Relaxed structures: BaV3O8

In BaV3O8, every V atom was replaced by Nb or Ta. Each began in the structure of BaV3O8, and the atoms and the lattice relaxed within its symmetry.

BaV3O8 (P21/m), spin-polarized, relaxed in PBEsol (VASP):
{"group": "P2_1/m", "cell": {"a": 7.39, "b": 5.497, "c": 8.187, "beta": 107.64}, "sites": [["Ba", "2e", 0.2143, 0.75, 0.4004], ["O", "2e", 0.1613, 0.25, 0.5112], ["O", "2e", 0.1687, 0.75, 0.0726], ["O", "2e", 0.1846, 0.25, 0.1908], ["O", "2e", 0.4333, 0.25, 0.9865], ["O", "4f", 0.1344, 0.0055, 0.7752], ["O", "4f", 0.468, 0.5006, 0.6965], ["V", "2e", 0.0697, 0.75, 0.8645], ["V", "2e", 0.289, 0.25, 0.7156], ["V", "2e", 0.4201, 0.25, 0.1832]]}

BaNb3O8 (P21/m), held on the lattice of BaV3O8, relaxed in PBEsol (VASP):
{"group": "P2_1/m", "cell": {"a": 7.39, "b": 5.498, "c": 8.187, "beta": 107.64}, "sites": [["Ba", "2e", 0.1914, 0.75, 0.4256], ["Nb", "2e", 0.1234, 0.75, 0.9092], ["Nb", "2e", 0.313, 0.25, 0.7013], ["Nb", "2e", 0.4036, 0.25, 0.1728], ["O", "2e", 0.1381, 0.25, 0.1159], ["O", "2e", 0.1588, 0.25, 0.4815], ["O", "2e", 0.2236, 0.75, 0.1365], ["O", "2e", 0.4913, 0.25, 0.9879], ["O", "4f", 0.1613, 0.0097, 0.7781], ["O", "4f", 0.486, 0.5085, 0.6683]]}
